Relaxed structures: TiSi3C4

A uniaxial stress strained TiSi3C4 along [001]. Positive strain is tensile. Indices refer to the conventional cell of the ordered crystal (P-4m2). The atoms and the rest of the lattice relaxed, so that the only stress is the imposed one.

TiSi3C4 (P-4m2), -1.2% uniaxial strain along [001], relaxed in PBEsol (Quantum ESPRESSO):
{"group": "P-4m2", "cell": {"a": 3.138, "c": 8.871}, "sites": [["C", "2g", 0, 0.5, 0.1407], ["C", "2g", 0, 0.5, 0.6197], ["Si", "1d", 0, 0, 0.5], ["Si", "2f", 0.5, 0.5, 0.2582], ["Ti", "1a", 0, 0, 0]]}

TiSi3C4 (P-4m2), +1.2% uniaxial strain along [001], relaxed in PBEsol (Quantum ESPRESSO):
{"group": "P-4m2", "cell": {"a": 3.116, "c": 9.086}, "sites": [["C", "2g", 0, 0.5, 0.1408], ["C", "2g", 0, 0.5, 0.6197], ["Si", "1d", 0, 0, 0.5], ["Si", "2f", 0.5, 0.5, 0.2586], ["Ti", "1a", 0, 0, 0]]}

TiSi3C4 (P-4m2), +2.4% uniaxial strain along [001], relaxed in PBEsol (Quantum ESPRESSO):
{"group": "P-4m2", "cell": {"a": 3.106, "c": 9.194}, "sites": [["C", "2g", 0, 0.5, 0.1409], ["C", "2g", 0, 0.5, 0.6197], ["Si", "1d", 0, 0, 0.5], ["Si", "2f", 0.5, 0.5, 0.2588], ["Ti", "1a", 0, 0, 0]]}

TiSi3C4 (P-4m2), +2.4% uniaxial strain along [001], other dimensions held, relaxed in PBEsol (Quantum ESPRESSO):
{"group": "P-4m2", "cell": {"a": 3.126, "c": 9.194}, "sites": [["C", "2g", 0, 0.5, 0.1408], ["C", "2g", 0, 0.5, 0.6197], ["Si", "1d", 0, 0, 0.5], ["Si", "2f", 0.5, 0.5, 0.2587], ["Ti", "1a", 0, 0, 0]]}
